Relaxed structures: Cd2HgS3

In Cd2HgS3, every Hg atom was replaced by Mg, Zn or Pb. Each began in the structure of Cd2HgS3, and the atoms and the lattice relaxed within its symmetry.

Cd2MgS3 (I4/mmm), relaxed in r2SCAN (VASP):
{"group": "I4/mmm", "cell": {"a": 3.808, "c": 16.17}, "sites": [["Cd", "4e", 0, 0, 0.3335], ["Mg", "2a", 0, 0, 0], ["S", "2b", 0, 0, 0.5], ["S", "4e", 0, 0, 0.1631]]}

Cd2MgS3 (I4/mmm), relaxed in PBEsol (VASP):
{"group": "I4/mmm", "cell": {"a": 3.777, "c": 16.047}, "sites": [["Cd", "4e", 0, 0, 0.3334], ["Mg", "2a", 0, 0, 0], ["S", "2b", 0, 0, 0.5], ["S", "4e", 0, 0, 0.1637]]}

Cd2ZnS3 (I4/mmm), unstable to distortion according to a learned potential, relaxed in r2SCAN (VASP):
{"group": "I4/mmm", "cell": {"a": 3.793, "c": 15.914}, "sites": [["Cd", "4e", 0, 0, 0.3344], ["S", "2b", 0, 0, 0.5], ["S", "4e", 0, 0, 0.1597], ["Zn", "2a", 0, 0, 0]]}

Cd2ZnS3 (I4/mmm), unstable to distortion according to a learned potential, relaxed in PBEsol (VASP):
{"group": "I4/mmm", "cell": {"a": 3.756, "c": 15.776}, "sites": [["Cd", "4e", 0, 0, 0.334], ["S", "2b", 0, 0, 0.5], ["S", "4e", 0, 0, 0.1596], ["Zn", "2a", 0, 0, 0]]}

Cd2PbS3 (I4/mmm), unstable to distortion according to a learned potential, relaxed in PBEsol (VASP):
{"group": "I4/mmm", "cell": {"a": 3.983, "c": 16.471}, "sites": [["Cd", "4e", 0, 0, 0.3321], ["Pb", "2a", 0, 0, 0], ["S", "2b", 0, 0, 0.5], ["S", "4e", 0, 0, 0.1733]]}

Cd2PbS3 (I4/mmm), held on the lattice of Cd2HgS3, relaxed in r2SCAN (VASP):
{"group": "I4/mmm", "cell": {"a": 3.862, "c": 16.618}, "sites": [["Cd", "4e", 0, 0, 0.3323], ["Pb", "2a", 0, 0, 0], ["S", "2b", 0, 0, 0.5], ["S", "4e", 0, 0, 0.1724]]}

Cd2PbS3 (I4/mmm), held on the lattice of Cd2HgS3, relaxed in PBEsol (VASP):
{"group": "I4/mmm", "cell": {"a": 3.817, "c": 16.475}, "sites": [["Cd", "4e", 0, 0, 0.3326], ["Pb", "2a", 0, 0, 0], ["S", "2b", 0, 0, 0.5], ["S", "4e", 0, 0, 0.1723]]}
